Relaxed structures: GaS

In GaS, one S atom in 14 was replaced by Co, Ni or Zn. All runs used one cell of 28 atoms, in which the atoms and the lattice relaxed.

GaS (R-3m), relaxed in vdW-DF2 (VASP):
{"group": "R-3m", "cell": {"a": 3.753, "c": 23.858}, "sites": [["Ga", "6c", 0, 0, 0.0528], ["S", "6c", 0, 0, 0.2354]]}

Co substituting for S in GaS (R-3m), 1 in 14, spin-polarized, relaxed in r2SCAN+rVV10 (our DFT code):
{"group": "R3", "cell": {"a": 9.464, "c": 22.17}, "sites": [["Co", "3a", 0, 0, 0.9142], ["Ga", "3a", 0, 0, 0.6573], ["Ga", "3a", 0, 0, 0.7651], ["Ga", "9b", 0.0494, 0.8086, 0.439], ["Ga", "9b", 0.0534, 0.8111, 0.3297], ["Ga", "9b", 0.15, 0.4331, 0.7673], ["Ga", "9b", 0.1656, 0.4567, 0.6558], ["S", "3a", 0, 0, 0.4856], ["S", "9b", 0.0489, 0.8073, 0.6134], ["S", "9b", 0.0507, 0.8126, 0.1518], ["S", "9b", 0.1453, 0.4391, 0.4857], ["S", "9b", 0.1458, 0.4268, 0.95]]}

Co substituting for S in GaS (R-3m), 1 in 14, spin-polarized, relaxed in rVV10 (our DFT code):
{"group": "R3", "cell": {"a": 9.674, "c": 22.327}, "sites": [["Co", "3a", 0, 0, 0.3695], ["Ga", "3a", 0, 0, 0.5198], ["Ga", "3a", 0, 0, 0.6286], ["Ga", "9b", 0.0428, 0.2115, 0.298], ["Ga", "9b", 0.0502, 0.234, 0.185], ["Ga", "9b", 0.1421, 0.7157, 0.5127], ["Ga", "9b", 0.1453, 0.7202, 0.623], ["S", "3a", 0, 0, 0.799], ["S", "9b", 0.0399, 0.2278, 0.466], ["S", "9b", 0.0522, 0.239, 0.0033], ["S", "9b", 0.14, 0.7134, 0.3396], ["S", "9b", 0.1461, 0.7173, 0.8002]]}

Co substituting for S in GaS (R-3m), 1 in 14, spin-polarized, relaxed in vdW-DF2 (VASP):
{"group": "R3", "cell": {"a": 9.939, "c": 23.31}, "sites": [["Co", "3a", 0, 0, 0.9297], ["Ga", "3a", 0, 0, 0.6593], ["Ga", "3a", 0, 0, 0.7661], ["Ga", "9b", 0.0474, 0.8091, 0.4368], ["Ga", "9b", 0.0507, 0.8111, 0.329], ["Ga", "9b", 0.1468, 0.4312, 0.7675], ["Ga", "9b", 0.1571, 0.4458, 0.6577], ["S", "3a", 0, 0, 0.4827], ["S", "9b", 0.046, 0.8076, 0.6156], ["S", "9b", 0.0492, 0.8109, 0.1487], ["S", "9b", 0.1444, 0.4339, 0.4818], ["S", "9b", 0.1451, 0.4285, 0.9504]]}

Ni substituting for S in GaS (R-3m), 1 in 14, relaxed in r2SCAN+rVV10 (our DFT code):
{"group": "R3", "cell": {"a": 9.449, "c": 22.549}, "sites": [["Ga", "3a", 0, 0, 0.0919], ["Ga", "3a", 0, 0, 0.1985], ["Ga", "9b", 0.0428, 0.2141, 0.8652], ["Ga", "9b", 0.0489, 0.2343, 0.7563], ["Ga", "9b", 0.1429, 0.7156, 0.0873], ["Ga", "9b", 0.1446, 0.7192, 0.1949], ["Ni", "3a", 0, 0, 0.929], ["S", "3a", 0, 0, 0.3736], ["S", "9b", 0.0421, 0.2317, 0.041], ["S", "9b", 0.0526, 0.2413, 0.5744], ["S", "9b", 0.1412, 0.7168, 0.9096], ["S", "9b", 0.144, 0.7162, 0.3737]]}

Ni substituting for S in GaS (R-3m), 1 in 14, relaxed in rVV10 (our DFT code):
{"group": "R3", "cell": {"a": 9.659, "c": 22.674}, "sites": [["Ga", "3a", 0, 0, 0.801], ["Ga", "3a", 0, 0, 0.9088], ["Ga", "9b", 0.0485, 0.8095, 0.58], ["Ga", "9b", 0.0519, 0.8113, 0.4712], ["Ga", "9b", 0.1476, 0.432, 0.9109], ["Ga", "9b", 0.16, 0.4499, 0.8006], ["Ni", "3a", 0, 0, 0.0712], ["S", "3a", 0, 0, 0.6274], ["S", "9b", 0.0487, 0.8077, 0.7561], ["S", "9b", 0.0494, 0.8107, 0.2938], ["S", "9b", 0.1441, 0.4348, 0.6265], ["S", "9b", 0.1448, 0.4265, 0.0913]]}

Ni substituting for S in GaS (R-3m), 1 in 14, relaxed in vdW-DF2 (VASP):
{"group": "R3", "cell": {"a": 9.924, "c": 23.554}, "sites": [["Ga", "3a", 0, 0, 0.8026], ["Ga", "3a", 0, 0, 0.9087], ["Ga", "9b", 0.0475, 0.8095, 0.5782], ["Ga", "9b", 0.0499, 0.8106, 0.4713], ["Ga", "9b", 0.146, 0.431, 0.9106], ["Ga", "9b", 0.1548, 0.4435, 0.8025], ["Ni", "3a", 0, 0, 0.0804], ["S", "3a", 0, 0, 0.624], ["S", "9b", 0.0477, 0.8081, 0.7587], ["S", "9b", 0.0487, 0.8099, 0.2907], ["S", "9b", 0.1437, 0.432, 0.623], ["S", "9b", 0.1441, 0.4274, 0.093]]}

Zn substituting for S in GaS (R-3m), 1 in 14, relaxed in r2SCAN+rVV10 (our DFT code):
{"group": "R3", "cell": {"a": 9.576, "c": 22.554}, "sites": [["Ga", "3a", 0, 0, 0.8027], ["Ga", "3a", 0, 0, 0.9094], ["Ga", "9b", 0.0458, 0.8075, 0.4718], ["Ga", "9b", 0.0476, 0.8084, 0.5794], ["Ga", "9b", 0.1437, 0.4283, 0.8011], ["Ga", "9b", 0.145, 0.4292, 0.9104], ["S", "3a", 0, 0, 0.6252], ["S", "9b", 0.0434, 0.8086, 0.7572], ["S", "9b", 0.0486, 0.8116, 0.2914], ["S", "9b", 0.1437, 0.4333, 0.0922], ["S", "9b", 0.1453, 0.4338, 0.6259], ["Zn", "3a", 0, 0, 0.0741]]}

Zn substituting for S in GaS (R-3m), 1 in 14, relaxed in rVV10 (our DFT code):
{"group": "R3", "cell": {"a": 9.785, "c": 22.694}, "sites": [["Ga", "3a", 0, 0, 0.6587], ["Ga", "3a", 0, 0, 0.7664], ["Ga", "9b", 0.0463, 0.8082, 0.3287], ["Ga", "9b", 0.0469, 0.8082, 0.4375], ["Ga", "9b", 0.1453, 0.4301, 0.6572], ["Ga", "9b", 0.1458, 0.43, 0.7684], ["S", "3a", 0, 0, 0.4837], ["S", "9b", 0.0424, 0.8079, 0.6137], ["S", "9b", 0.0489, 0.8116, 0.1501], ["S", "9b", 0.1442, 0.4334, 0.9489], ["S", "9b", 0.1459, 0.4346, 0.4837], ["Zn", "3a", 0, 0, 0.9269]]}

Zn substituting for S in GaS (R-3m), 1 in 14, relaxed in vdW-DF2 (VASP):
{"group": "R3", "cell": {"a": 10.078, "c": 23.487}, "sites": [["Ga", "3a", 0, 0, 0.519], ["Ga", "3a", 0, 0, 0.6252], ["Ga", "9b", 0.0487, 0.2373, 0.1846], ["Ga", "9b", 0.0501, 0.2439, 0.2947], ["Ga", "9b", 0.1415, 0.7125, 0.5162], ["Ga", "9b", 0.1417, 0.7117, 0.6233], ["S", "3a", 0, 0, 0.8049], ["S", "9b", 0.0425, 0.2312, 0.0018], ["S", "9b", 0.0469, 0.235, 0.472], ["S", "9b", 0.1416, 0.7066, 0.3361], ["S", "9b", 0.1441, 0.7152, 0.8052], ["Zn", "3a", 0, 0, 0.3489]]}
